Relaxed structures: P2S3

Sheets with different numbers of (010) layers were taken from layered P2S3, stacked as in the bulk. Each sheet stands free in vacuum, and its atoms and in-plane lattice relaxed.

A sheet of P2S3 (Pmn21), 1 layer, relaxed in HSE06+D3 (VASP):
10
Lattice="4.6048 0 0 0 10.5817 0 0 0 15.4754" pbc="T T F"
S 3.761 2.344 6.548
S 3.761 8.237 6.548
P 2.297 3.741 7.144
P 2.297 6.841 7.144
S 1.1 0 7.393
S 3.402 5.291 8.083
P 4.599 1.55 8.331
P 4.599 9.032 8.331
S 1.459 2.947 8.927
S 1.459 7.635 8.927

A sheet of P2S3 (Pmn21), 1 layer, relaxed in rVV10 (our DFT code):
10
Lattice="4.5323 0 0 0 10.7734 0 0 0 15.4754" pbc="T T F"
S 3.679 2.327 6.518
S 3.679 8.446 6.518
P 2.242 3.82 7.097
P 2.242 6.953 7.097
S 1.165 0 7.45
S 3.431 5.387 8.026
P 4.508 1.567 8.378
P 4.508 9.207 8.378
S 1.413 3.059 8.957
S 1.413 7.714 8.957

A sheet of P2S3 (Pmn21), 1 layer, relaxed in r2SCAN+D3(BJ) (our DFT code):
10
Lattice="4.5332 0 0 0 10.6337 0 0 0 15.4754" pbc="T T F"
S 3.682 2.305 6.54
S 3.682 8.329 6.54
P 2.251 3.761 7.11
P 2.251 6.873 7.11
S 1.143 0 7.459
S 3.41 5.317 8.016
P 4.518 1.556 8.365
P 4.518 9.077 8.365
S 1.415 3.012 8.935
S 1.415 7.622 8.935

A sheet of P2S3 (Pmn21), 2 layers, relaxed in HSE06+D3 (VASP):
20
Lattice="4.5794 0 0 0 10.5873 0 0 0 20.6579" pbc="T T F"
S 3.744 2.363 6.458
S 3.744 8.224 6.458
P 2.286 3.753 7.079
P 2.286 6.834 7.079
S 1.103 0 7.289
S 3.38 5.294 8.048
P 4.57 1.539 8.233
P 4.57 9.048 8.233
S 1.445 2.939 8.849
S 1.445 7.648 8.849
S 3.734 2.354 11.809
S 3.734 8.233 11.809
P 2.28 3.755 12.425
P 2.28 6.833 12.425
S 1.091 0 12.61
S 3.393 5.294 13.369
P 4.576 1.541 13.579
P 4.576 9.046 13.579
S 1.455 2.931 14.2
S 1.455 7.657 14.2

A sheet of P2S3 (Pmn21), 2 layers, relaxed in rVV10 (our DFT code):
20
Lattice="4.4843 0 0 0 10.8031 0 0 0 20.6579" pbc="T T F"
S 3.646 2.359 6.495
S 3.646 8.444 6.495
P 2.22 3.845 7.113
P 2.22 6.958 7.113
S 1.173 0 7.415
S 3.395 5.402 8.089
P 4.452 1.551 8.349
P 4.452 9.252 8.349
S 1.388 3.058 8.96
S 1.388 7.745 8.96
S 3.63 2.343 11.697
S 3.63 8.46 11.697
P 2.21 3.851 12.309
P 2.21 6.953 12.309
S 1.153 0 12.569
S 3.415 5.402 13.243
P 4.463 1.557 13.545
P 4.463 9.247 13.545
S 1.404 3.043 14.162
S 1.404 7.76 14.162

A sheet of P2S3 (Pmn21), 2 layers, relaxed in r2SCAN+D3(BJ) (our DFT code):
20
Lattice="4.4741 0 0 0 10.6756 0 0 0 20.6579" pbc="T T F"
S 3.641 2.353 6.5
S 3.641 8.323 6.5
P 2.223 3.795 7.125
P 2.223 6.88 7.125
S 1.142 0 7.382
S 3.362 5.338 8.087
P 4.452 1.538 8.308
P 4.452 9.137 8.308
S 1.392 2.995 8.928
S 1.392 7.68 8.928
S 3.629 2.343 11.729
S 3.629 8.333 11.729
P 2.215 3.8 12.35
P 2.215 6.876 12.35
S 1.125 0 12.571
S 3.38 5.338 13.276
P 4.46 1.543 13.532
P 4.46 9.133 13.532
S 1.404 2.985 14.158
S 1.404 7.691 14.158

A sheet of P2S3 (Pmn21), 3 layers, relaxed in HSE06+D3 (VASP):
30
Lattice="4.5718 0 0 0 10.5918 0 0 0 25.8403" pbc="T T F"
S 3.749 2.364 6.438
S 3.749 8.228 6.438
P 2.293 3.756 7.06
P 2.293 6.836 7.06
S 1.116 0 7.272
S 3.387 5.296 8.032
P 0.001 1.539 8.213
P 0.001 9.053 8.213
S 1.451 2.942 8.829
S 1.451 7.649 8.829
S 3.71 2.369 11.724
S 3.71 8.222 11.724
P 2.26 3.763 12.356
P 2.26 6.828 12.356
S 1.074 0 12.512
S 3.36 5.296 13.329
P 4.546 1.533 13.484
P 4.546 9.059 13.484
S 1.424 2.927 14.117
S 1.424 7.665 14.117
S 3.737 2.353 17.012
S 3.737 8.238 17.012
P 2.287 3.757 17.627
P 2.287 6.835 17.627
S 1.101 0 17.808
S 3.402 5.296 18.568
P 0.008 1.54 18.78
P 0.008 9.052 18.78
S 1.463 2.932 19.402
S 1.463 7.66 19.402

A sheet of P2S3 (Pmn21), 3 layers, relaxed in rVV10 (our DFT code):
30
Lattice="4.4745 0 0 0 10.806 0 0 0 25.8403" pbc="T T F"
S 3.646 2.358 6.498
S 3.646 8.448 6.498
P 2.223 3.847 7.114
P 2.223 6.959 7.114
S 1.182 0 7.421
S 3.398 5.403 8.091
P 4.449 1.551 8.353
P 4.449 9.255 8.353
S 1.392 3.061 8.963
S 1.392 7.745 8.963
S 3.611 2.361 11.682
S 3.611 8.445 11.682
P 2.195 3.86 12.317
P 2.195 6.946 12.317
S 1.147 0 12.547
S 3.384 5.403 13.293
P 4.432 1.543 13.524
P 4.432 9.263 13.524
S 1.374 3.042 14.158
S 1.374 7.764 14.158
S 3.63 2.342 16.878
S 3.63 8.464 16.878
P 2.212 3.852 17.488
P 2.212 6.954 17.488
S 1.161 0 17.749
S 3.419 5.403 18.419
P 4.46 1.556 18.726
P 4.46 9.25 18.726
S 1.409 3.045 19.343
S 1.409 7.761 19.343

A sheet of P2S3 (Pmn21), 3 layers, relaxed in r2SCAN+D3(BJ) (our DFT code):
30
Lattice="4.4626 0 0 0 10.68 0 0 0 25.8403" pbc="T T F"
S 3.638 2.351 6.491
S 3.638 8.329 6.491
P 2.223 3.797 7.115
P 2.223 6.883 7.115
S 1.151 0 7.38
S 3.363 5.34 8.076
P 4.446 1.539 8.302
P 4.446 9.141 8.302
S 1.394 3 8.92
S 1.394 7.68 8.92
S 3.611 2.365 11.7
S 3.611 8.315 11.7
P 2.2 3.81 12.348
P 2.2 6.87 12.348
S 1.115 0 12.524
S 3.346 5.34 13.316
P 4.431 1.53 13.492
P 4.431 9.15 13.492
S 1.38 2.975 14.141
S 1.38 7.705 14.141
S 3.625 2.34 16.92
S 3.625 8.34 16.92
P 2.215 3.801 17.538
P 2.215 6.879 17.538
S 1.132 0 17.764
S 3.382 5.34 18.46
P 4.454 1.543 18.725
P 4.454 9.137 18.725
S 1.407 2.989 19.349
S 1.407 7.691 19.349

A sheet of P2S3 (Pmn21), 4 layers, relaxed in HSE06+D3 (VASP):
40
Lattice="4.567 0 0 0 10.5861 0 0 0 31.0227" pbc="T T F"
S 3.737 2.357 6.284
S 3.737 8.229 6.284
P 2.283 3.753 6.902
P 2.283 6.833 6.902
S 1.111 0 7.122
S 3.382 5.293 7.867
P 4.561 1.539 8.062
P 4.561 9.048 8.062
S 1.443 2.944 8.675
S 1.443 7.642 8.675
S 3.722 2.36 11.647
S 3.722 8.226 11.647
P 2.274 3.759 12.272
P 2.274 6.827 12.272
S 1.095 0 12.451
S 3.377 5.293 13.239
P 4.557 1.534 13.416
P 4.557 9.052 13.416
S 1.438 2.934 14.04
S 1.438 7.652 14.04
S 3.721 2.359 16.983
S 3.721 8.227 16.983
P 2.273 3.759 17.607
P 2.273 6.827 17.607
S 1.094 0 17.784
S 3.378 5.293 18.571
P 4.557 1.534 18.75
P 4.557 9.052 18.75
S 1.438 2.933 19.375
S 1.438 7.653 19.375
S 3.727 2.349 22.348
S 3.727 8.237 22.348
P 2.277 3.754 22.961
P 2.277 6.832 22.961
S 1.098 0 23.156
S 3.394 5.293 23.9
P 0 1.54 24.121
P 0 9.046 24.121
S 1.453 2.936 24.739
S 1.453 7.65 24.739

A sheet of P2S3 (Pmn21), 4 layers, relaxed in rVV10 (our DFT code):
40
Lattice="4.4689 0 0 0 10.8078 0 0 0 31.0227" pbc="T T F"
S 3.64 2.36 6.492
S 3.64 8.448 6.492
P 2.218 3.849 7.111
P 2.218 6.959 7.111
S 1.179 0 7.414
S 3.394 5.404 8.089
P 4.441 1.55 8.347
P 4.441 9.258 8.347
S 1.39 3.06 8.96
S 1.39 7.747 8.96
S 3.616 2.357 11.682
S 3.616 8.45 11.682
P 2.202 3.86 12.312
P 2.202 6.948 12.312
S 1.158 0 12.553
S 3.392 5.404 13.287
P 4.436 1.544 13.527
P 4.436 9.263 13.527
S 1.381 3.047 14.156
S 1.381 7.761 14.156
S 3.615 2.357 16.867
S 3.615 8.451 16.867
P 2.201 3.859 17.496
P 2.201 6.948 17.496
S 1.158 0 17.736
S 3.393 5.404 18.469
P 4.436 1.544 18.711
P 4.436 9.264 18.711
S 1.381 3.047 19.341
S 1.381 7.761 19.341
S 3.624 2.344 22.063
S 3.624 8.464 22.063
P 2.207 3.854 22.676
P 2.207 6.954 22.676
S 1.159 0 22.933
S 3.414 5.404 23.609
P 4.453 1.555 23.911
P 4.453 9.253 23.911
S 1.406 3.044 24.531
S 1.406 7.764 24.531

A sheet of P2S3 (Pmn21), 4 layers, relaxed in r2SCAN+D3(BJ) (our DFT code):
40
Lattice="4.4575 0 0 0 10.6807 0 0 0 31.0227" pbc="T T F"
S 3.635 2.355 6.481
S 3.635 8.326 6.481
P 2.221 3.8 7.11
P 2.221 6.881 7.11
S 1.15 0 7.365
S 3.361 5.34 8.073
P 4.441 1.537 8.29
P 4.441 9.143 8.29
S 1.393 2.997 8.913
S 1.393 7.684 8.913
S 3.613 2.362 11.692
S 3.613 8.318 11.692
P 2.204 3.81 12.337
P 2.204 6.871 12.337
S 1.123 0 12.522
S 3.351 5.34 13.305
P 4.432 1.531 13.487
P 4.432 9.15 13.487
S 1.384 2.979 14.131
S 1.384 7.702 14.131
S 3.612 2.362 16.892
S 3.612 8.319 16.892
P 2.203 3.809 17.536
P 2.203 6.871 17.536
S 1.122 0 17.718
S 3.352 5.34 18.501
P 4.433 1.53 18.686
P 4.433 9.15 18.686
S 1.384 2.978 19.331
S 1.384 7.703 19.331
S 3.622 2.343 22.11
S 3.622 8.337 22.11
P 2.212 3.803 22.732
P 2.212 6.878 22.732
S 1.132 0 22.949
S 3.379 5.34 23.658
P 4.45 1.541 23.913
P 4.45 9.14 23.913
S 1.406 2.986 24.542
S 1.406 7.695 24.542
